YV8Ni4 (I4/mmm)

The starting structure is that of YMn8Fe4 (I4/mmm), with Fe replaced by Ni, and Mn replaced by V.

VASP relaxed the atoms and the lattice in PBE, with PBE PAW potentials (V_pv, Ni_pv, Y_sv), a 520 eV cutoff, Gaussian smearing of 0.1 eV and 6×6×6 k-points along the computed cell's own vectors. The spins are collinear and spin–orbit coupling is left out, so no moment has an orbital part. An atom's moment is the part within a sphere round it, so the atoms' moments needn't add up to the cell's.

Computing times, on virtual CPUs of a shared Intel Xeon server
Method | k-points | Work | Runs | Total CPU time
PBE (VASP) | 6×6×6 | 1 cell of 13 atoms, relaxed | 6 | 13 h
A total includes any relaxation, mostly from another method's geometry, and further runs for band edges, spin states, other properties or references, whose cells and meshes can differ.

The PBE formation energy is against the pure elements, each relaxed by the same method, and has no fitted corrections. In a test on known compounds, such values lay typically 0.05 eV per atom from measured enthalpies, and over 0.18 in one case of ten. It doesn't show whether the crystal is stable against other compounds.

The crystal is tetragonal (I4/mmm). Its 13-atom cell in extended XYZ format, in Å:
13
Lattice="-4.2926 4.2926 2.4496 4.2926 -4.2926 2.4496 4.2926 4.2926 -2.4496" pbc="T T T"
V 3.105 0 0
V 5.48 0 0
V 0 5.48 0
V 0 3.105 0
V 2.314 4.293 0
V 1.979 0 2.45
V 0 1.979 2.45
V 4.293 2.314 0
Ni 2.146 2.146 1.225
Ni 2.146 2.146 -1.225
Ni -2.146 2.146 1.225
Ni 2.146 -2.146 1.225
Y 0 0 0

Spin moments in μB, in the same order of atoms:
PBE: 0.00 0.00 0.00 0.00 0.00 0.00 0.00 0.00 0.00 0.00 0.00 0.00 0.00

Property | Method and value
Net spin moment of the 13-atom cell | PBE gives 0.01 μB
Formation energy | PBE gives −0.067 eV/atom
Volume | PBE gives 13.89 Å³ per atom

In PBE the state given has no atom with a moment of 0.1 μB or more, and no gap or one of under 0.1 eV. Its spins started with sizes of 2.5 μB on V and 1.5 μB on Ni. The crystal was first relaxed from a start with parallel spins, and two other patterns of signs were then tried at that geometry. Both ended with much the same moments as the first. An order that wasn't tried may lie lower. The relaxation kept the symmetry of the atoms and their starting spins. Any distortions of under 0.02 Å were then averaged out.